KLaRu2O6 (P4/mmm)

The starting structure is that of SrRuO3 (Pm-3m), with Sr replaced by equal parts of K and La in one ordered arrangement.

How was it computed?
VASP relaxed the cell in PBE, with PBE PAW potentials (O, K_sv, Ru_pv, La), a 520 eV cutoff, Gaussian smearing of 0.1 eV. A copy was also relaxed with the machine-learned potential SevenNet-0.

Computing times, on virtual CPUs of a shared server
Method | k-points | One run
PBE (VASP) | 8×8×4 | 2.5 min on 8 CPUs
SevenNet-0 | n/a | under 1 s on 1 CPU
One run is the wall time to compute the 10-atom cell from scratch, at fixed geometry with those k-points, plus any analysis of its bands, orbitals and charges, which differs between methods.

A machine-learned potential finds that this structure, once disturbed, distorts and gains at least 8 meV per atom. The density of states is a broadened average over interpolated bands, and can be 20% or more from the value at the Fermi level itself. PBE often misses the gap of magnetic compounds like this one. The spins were started parallel, and another order may lie lower.

Where are the atoms?
data_KLaRu2O6
_symmetry_space_group_name_H-M 'P4/mmm'
_symmetry_Int_Tables_number 123
_cell_length_a 4.005
_cell_length_b 4.005
_cell_length_c 7.733
_cell_angle_alpha 90
_cell_angle_beta 90
_cell_angle_gamma 90
loop_
_atom_site_label
_atom_site_fract_x
_atom_site_fract_y
_atom_site_fract_z
O1 0 0 0
O2 0 0.5 0.2797
O3 0 0 0.5
K1 0.5 0.5 0
Ru1 0 0 0.2433
La1 0.5 0.5 0.5

What does the calculation predict?
Formation energy (eV/atom): PBE gives −1.724, SevenNet-0 gives −1.723
Spin moment per atom (μB): PBE gives 0.10
Volume per atom (Å³): PBE gives 12.40, SevenNet-0 gives 12.58
Bulk modulus (GPa): SevenNet-0 gives 151
Density of states at E_F (states/eV per atom): PBE gives 0.70

It has no band gap in PBE, and the states at the Fermi level are mainly Ru d and O p. With 11×11×6 k-points in place of 8×8×4, PBE gives a spin moment per atom of 0.04 μB.

What is known of its stability?
At 0 K, SevenNet-0 finds it unstable, with imaginary vibration in a supercell of 40 atoms (down to 115i cm⁻¹).